Ba4BiTe2Br (I4/mmm)

Ba4BiTe2Br was derived from Sr4BiTe2Br (I4/mmm) by replacing Sr by Ba.

Method
Our DFT code relaxed the cell in HSE06, with our DFT code's soft PAW datasets, plane waves to 420 eV, Gaussian smearing of 0.02 eV. A copy was also relaxed with r2SCAN (our DFT code), the machine-learned potential PET-OMat-S and r2SCAN+D4 (our DFT code).

Computing times, on virtual CPUs of a shared AMD EPYC server
Method | k-points | One run
HSE06 (our DFT code) | 5×5×5 | 52 s on 6 CPUs
r2SCAN (our DFT code) | 5×5×5 | 62 s on 1 CPU
r2SCAN+D4 (our DFT code) | 5×5×5 | 37 s on 1 CPU
HSEsol (our DFT code) | 3×3×3 | 40 s on 2 CPUs
PET-OMat-S | n/a | under 1 s on 1 CPU
One run is the wall time to compute the 8-atom cell from scratch, at fixed geometry with those k-points, plus any analysis of its bands, orbitals and charges, which differs between methods. Semilocal runs correct the energies, forces and stresses of HSEsol (our DFT code) for a coarse k-mesh, and a single run's time leaves them out.

Spin-orbit coupling is left out of the properties listed below, though the crystal holds Bi and Te. The formation energy's elemental references include the Br2 molecule.

Structure
data_Ba4BiTe2Br
_symmetry_space_group_name_H-M 'I4/mmm'
_symmetry_Int_Tables_number 139
_cell_length_a 7.02
_cell_length_b 7.02
_cell_length_c 14.151
_cell_angle_alpha 90
_cell_angle_beta 90
_cell_angle_gamma 90
loop_
_atom_site_label
_atom_site_fract_x
_atom_site_fract_y
_atom_site_fract_z
Br1 0 0 0.5
Ba1 0 0.5 0
Ba2 0 0 0.2423
Te1 0 0.5 0.25
Bi1 0 0 0

Properties
Property | HSE06 | r2SCAN | PET-OMat-S | r2SCAN+D4
Band gap (eV) | 1.10 | 0.83 | n/a | 0.80
Formation energy (eV/atom) | −1.859 | −1.944 | −1.640 | −1.954
Volume per atom (Å³) | 43.59 | 43.76 | 44.41 | 43.24
Bulk modulus (GPa) | n/a | n/a | 25 | n/a
Harmonic-mean hole mass (m_e) | n/a | 0.37 | n/a | 0.36
Shear modulus (GPa) | n/a | n/a | 14 | n/a

In HSE06 the gap is nearly direct. PBEsol in our DFT code disagrees on the band gap, giving 0.38 eV. OptB88-vdW in the program VASP disagrees on the band gap, giving 0.52 eV.

Stability
At 0 K, HSE06 finds no imaginary vibration at the zone centre.